Relaxed structures: Ag2Ga2SSe3

In Ag2Ga2SSe3, one Ga atom in 8 was replaced by Al, Ge or In. All runs used one cell of 32 atoms, in which the atoms and the lattice relaxed.

Ag2Ga2SSe3 (C2), relaxed in PBEsol:
{"group": "C2", "cell": {"a": 12.32, "b": 5.91, "c": 5.793, "beta": 117.92}, "sites": [["Ag", "4c", 0.1139, 0.992, 0.8242], ["Ga", "4c", 0.1248, 0.4894, 0.3755], ["S", "2b", 0, 0.288, 0.5], ["Se", "2a", 0, 0.7223, 0], ["Se", "4c", 0.2424, 0.2273, 0.2617]]}

Al substituting for Ga in Ag2Ga2SSe3 (C2), 1 in 8, relaxed in r2SCAN:
32
Lattice="-2.7791 6.0163 5.1793 -2.7786 -6.017 5.1804 12.2716 -0.0006 -0.0682" pbc="T T T"
Ag 10.378 -0.054 0.857
Se 2.225 1.373 1.374
Al 6.61 -0.073 1.91
S 4.758 -1.215 2.561
S -1.39 1.77 2.591
Ga 9.007 -3.076 3.171
Ga 2.864 -0.059 3.21
Ga 9.007 2.945 3.17
Se 7.264 1.37 3.711
Se 1.133 -1.638 3.776
Se 1.132 4.382 3.771
Ag 5.239 -3.052 4.225
Ag 5.232 2.96 4.222
Ag -0.901 -0.049 4.263
Se 3.357 1.294 5.148
Se 9.484 4.3 5.113
Se 3.381 -4.749 5.154
Se -2.779 -1.718 5.18
Ag 7.615 -0.039 6.016
Ag 1.5 -3.08 6.063
Ag 1.488 2.968 6.076
Se 5.586 -1.631 6.52
Se 5.558 4.381 6.531
Se -0.549 1.378 6.557
Ga -2.294 -3.072 7.12
Ga 3.842 -0.066 7.086
Ga -2.294 2.946 7.12
S 1.967 -1.243 7.727
S -4.168 1.769 7.77
Ga 0.095 -0.066 8.383
Se 4.488 1.37 8.918
Ag -3.686 -0.055 9.438

Al substituting for Ga in Ag2Ga2SSe3 (C2), 1 in 8, relaxed in PBEsol:
32
Lattice="-2.7304 5.8988 5.1217 -2.729 -5.8983 5.1219 12.3186 -0.0014 0.0742" pbc="T T T"
Ag 10.423 -0.033 0.914
Se 2.294 1.358 1.379
Al 6.649 -0.083 1.977
S 4.802 -1.257 2.606
S -1.366 1.667 2.562
Ga 2.916 -0.069 3.228
Ga 9.089 -3.03 3.259
Ga 9.089 2.877 3.258
Se 1.136 -1.597 3.789
Se 7.292 1.355 3.792
Se 1.135 4.309 3.781
Ag 5.315 -2.965 4.327
Ag -0.855 -0.023 4.297
Ag 5.296 2.922 4.319
Se -2.73 -1.662 5.121
Se 3.459 -4.635 5.161
Se 3.428 1.289 5.163
Se 9.578 4.238 5.199
Ag 1.584 -3.002 5.989
Ag 7.716 -0.016 6.008
Ag 1.571 2.939 5.999
Se 5.728 -1.587 6.537
Se -0.428 1.368 6.5
Se 5.695 4.3 6.546
Ga -2.229 -3.023 7.059
Ga 3.931 -0.076 7.097
Ga -2.23 2.877 7.06
S 2.064 -1.285 7.71
S 8.224 1.664 7.754
Ga 0.2 -0.076 8.336
Se 4.566 1.352 8.943
Ag -3.594 -0.027 9.414

Ge substituting for Ga in Ag2Ga2SSe3 (C2), 1 in 8, relaxed in r2SCAN:
32
Lattice="-2.7829 6.0233 5.1908 -2.774 -6.0217 5.1937 12.3721 -0.0095 -0.0139" pbc="T T T"
Ag 10.469 -0.049 0.918
Se 2.261 1.388 1.447
Ge 6.693 -0.086 1.946
S 4.721 -1.279 2.611
S 10.965 1.788 2.582
Ga 9.153 -3.163 3.222
Ga 2.849 -0.094 3.272
Ga 9.116 2.999 3.262
Se 1.08 -1.645 3.809
Se 7.34 1.461 3.834
Ag 5.326 -3.043 4.279
Ag -0.947 -0.032 4.27
Ag 5.252 2.973 4.267
Se 3.416 -4.703 5.105
Se 9.587 -1.767 5.156
Se 3.401 1.271 5.194
Se -2.757 4.335 5.234
Ag 7.709 -0.057 6.021
Ag 1.527 2.981 6.045
Ag 1.541 -3.079 6.074
Se -0.527 1.397 6.539
Se 5.669 -1.629 6.594
Se 5.735 4.283 6.56
Ga -2.287 -3.068 7.143
Ga 3.905 -0.072 7.146
Ga -2.29 2.931 7.151
S 2.013 -1.246 7.762
S -4.124 1.691 7.805
Ga 0.131 -0.047 8.361
Se -1.609 -1.615 8.957
Se 4.561 1.36 8.983
Ag -3.617 -0.037 9.573

Ge substituting for Ga in Ag2Ga2SSe3 (C2), 1 in 8, relaxed in PBEsol:
32
Lattice="-2.7375 5.9114 5.1153 -2.7307 -5.9117 5.1193 12.4035 -0.0071 0.1086" pbc="T T T"
Ag 10.492 -0.042 0.998
Se 2.307 1.358 1.42
Ge 6.73 -0.085 1.993
S 4.767 -1.297 2.635
S 11.02 1.709 2.666
Ga 9.206 -3.101 3.286
Ga 2.891 -0.096 3.27
Ga 9.172 2.94 3.322
Se 1.102 -1.622 3.821
Se 1.179 4.324 3.775
Se 7.37 1.43 3.899
Ag -0.889 -0.026 4.237
Ag 5.387 -2.978 4.31
Ag 5.311 2.921 4.284
Se 3.478 -4.577 5.098
Se 9.666 -1.687 5.204
Se 3.46 1.291 5.178
Se -2.719 4.296 5.158
Ag 1.603 -3.022 6.031
Ag 7.784 -0.051 6.031
Ag 1.587 2.935 5.998
Se -0.435 1.373 6.444
Se 5.831 4.208 6.525
Se 5.775 -1.599 6.558
Ga -2.222 -3.017 7.053
Ga 3.986 -0.07 7.117
Ga -2.226 2.874 7.061
S 2.095 -1.264 7.71
S -4.061 1.615 7.687
Ga 0.213 -0.049 8.29
Se 4.636 1.337 8.979
Ag -3.54 -0.035 9.449

In substituting for Ga in Ag2Ga2SSe3 (C2), 1 in 8, relaxed in r2SCAN:
32
Lattice="-2.7852 6.0303 5.1914 -2.7887 -6.0361 5.1962 12.3903 0.0036 -0.0245" pbc="T T T"
Ag 10.538 -0.03 0.907
Se 2.255 1.379 1.433
In 6.707 -0.062 1.928
S 4.671 -1.334 2.595
S 10.988 1.819 2.56
Ga 9.149 -3.131 3.223
Ga 2.855 -0.102 3.26
Ga 9.132 3.009 3.259
Se 1.079 -1.636 3.807
Se 7.406 1.46 3.898
Ag -0.975 -0.05 4.212
Ag 5.265 2.956 4.209
Ag 5.338 -3.06 4.299
Se 3.344 -4.649 5.061
Se 9.59 -1.745 5.16
Se 3.412 1.278 5.175
Se -2.732 4.341 5.223
Ag 1.485 2.924 6.028
Ag 1.473 -3.038 6.122
Ag 7.727 -0.078 6.13
Se -0.574 1.366 6.521
Se 5.796 4.292 6.532
Se 5.661 -1.633 6.596
Ga -2.289 -3.077 7.142
Ga 3.909 -0.055 7.137
Ga -2.29 2.943 7.151
S 2.014 -1.218 7.778
S -4.135 1.73 7.829
Ga 0.112 -0.038 8.359
Se -1.601 -1.636 8.961
Se 4.573 1.374 8.976
Ag -3.608 -0.05 9.533

In substituting for Ga in Ag2Ga2SSe3 (C2), 1 in 8, relaxed in PBEsol:
32
Lattice="-2.7374 5.9137 5.1356 -2.7405 -5.9169 5.1375 12.4286 0.0032 0.1108" pbc="T T T"
Ag 10.591 -0.006 0.934
Se 2.321 1.365 1.429
In 6.739 -0.072 1.996
S 4.717 -1.373 2.634
S 11.049 1.709 2.663
Ga 9.215 -3.072 3.304
Ga 2.911 -0.106 3.269
Ga 9.204 2.932 3.334
Se 1.088 -1.591 3.81
Se 1.187 4.318 3.78
Se 7.428 1.438 3.976
Ag -0.925 -0.026 4.251
Ag 5.332 2.923 4.32
Ag 5.387 -2.977 4.393
Se 3.408 -4.538 5.077
Se 9.675 -1.685 5.241
Se 3.478 1.277 5.185
Se -2.679 4.275 5.158
Ag 1.544 -2.947 6.039
Ag 1.559 2.886 5.967
Ag 7.82 -0.051 6.129
Se -0.46 1.347 6.472
Se 5.93 4.232 6.548
Se 5.792 -1.59 6.604
Ga -2.227 -3.029 7.082
Ga 3.989 -0.065 7.143
Ga -2.227 2.877 7.089
S -4.068 1.639 7.744
S 2.106 -1.264 7.761
Ga 0.212 -0.054 8.323
Se 4.637 1.367 8.992
Ag -3.517 -0.023 9.492
